Relaxed structures: TiMo3N4

One point defect at a time was put into strained TiMo3N4: N vacancy (next to 6 Mo); Ti vacancy; Mo vacancy (site 1 of 2). The perfect cell has 32 atoms. Its lattice was held, and the atoms relaxed.

TiMo3N4 (P-6m2), under +1.5% of biaxial strain in the (0001) plane, relaxed in PBE (VASP):
{"group": "P-6m2", "cell": {"a": 2.899, "c": 11.245}, "sites": [["Mo", "1a", 0, 0, 0], ["Mo", "2g", 0, 0, 0.2536], ["N", "2h", "1/3", "2/3", 0.1197], ["N", "2i", "2/3", "1/3", 0.3767], ["Ti", "1b", 0, 0, 0.5]]}

A neutral N vacancy (next to 6 Mo) in TiMo3N4 (P-6m2), under +1.5% of biaxial strain in the (0001) plane, 32-atom cell, relaxed in PBE (VASP):
{"group": "P3m1", "cell": {"a": 5.799, "c": 11.245}, "sites": [["Mo", "1b", "1/3", "2/3", 0.2526], ["Mo", "1b", "1/3", "2/3", 0.7474], ["Mo", "1b", "1/3", "2/3", 0.9998], ["Mo", "3d", 0.3221, 0.1611, 0.7475], ["Mo", "3d", 0.336, 0.168, 0.0002], ["Mo", "3d", 0.3381, 0.169, 0.2537], ["N", "1a", 0, 0, 0.8863], ["N", "1c", "2/3", "1/3", 0.3758], ["N", "1c", "2/3", "1/3", 0.6268], ["N", "3d", 0.0025, 0.5012, 0.8771], ["N", "3d", 0.166, 0.3319, 0.622], ["N", "3d", 0.1661, 0.3322, 0.3756], ["N", "3d", 0.5003, 0.0007, 0.12], ["Ti", "1b", "1/3", "2/3", 0.5008], ["Ti", "3d", 0.3331, 0.1666, 0.5007]]}

A neutral Ti vacancy in TiMo3N4 (P-6m2), under +1.5% of biaxial strain in the (0001) plane, 32-atom cell, relaxed in PBE (VASP):
{"group": "Amm2", "cell": {"a": 11.245, "b": 5.799, "c": 10.044}, "sites": [["Mo", "2b", 0.5, 0, 0.4973], ["Mo", "2b", 0.5, 0, 0.9973], ["Mo", "4c", 0.2296, 0, 0.0027], ["Mo", "4c", 0.2461, 0, 0.4901], ["Mo", "4e", 0.5, 0.2493, 0.2478], ["Mo", "8f", 0.246, 0.236, 0.2504], ["N", "4c", 0.1165, 0, 0.3316], ["N", "4c", 0.129, 0, 0.8256], ["N", "4c", 0.3783, 0, 0.6645], ["N", "4c", 0.3814, 0, 0.1641], ["N", "8f", 0.1271, 0.2385, 0.5856], ["N", "8f", 0.3814, 0.2498, 0.4144], ["Ti", "2a", 0, 0, 0.5079], ["Ti", "4d", 0, 0.2353, 0.7451]]}

A neutral Mo vacancy (site 1 of 2) in TiMo3N4 (P-6m2), under +1.5% of biaxial strain in the (0001) plane, 32-atom cell, relaxed in PBE (VASP):
{"group": "C2", "cell": {"a": 5.799, "b": 10.044, "c": 11.245, "beta": 90.0}, "sites": [["Mo", "2b", 0, 0.4988, 0.5], ["Mo", "4c", 0.0139, 0.006, 0.7407], ["Mo", "4c", 0.0153, 0.4937, 0.248], ["Mo", "4c", 0.2324, 0.2462, 0.7521], ["Mo", "4c", 0.2374, 0.2556, 0.2478], ["Mo", "4c", 0.2497, 0.7514, 0.5002], ["N", "4c", 0.0006, 0.3337, 0.8789], ["N", "4c", 0.001, 0.8335, 0.1251], ["N", "4c", 0.0031, 0.6663, 0.3817], ["N", "4c", 0.0065, 0.169, 0.3775], ["N", "4c", 0.2423, 0.4156, 0.6297], ["N", "4c", 0.2473, 0.9152, 0.6211], ["N", "4c", 0.2482, 0.0831, 0.879], ["N", "4c", 0.2492, 0.5835, 0.8736], ["Ti", "2a", 0, 0.5018, 0], ["Ti", "2a", 0, 0.9986, 0], ["Ti", "4c", 0.2453, 0.7491, 0.9993]]}
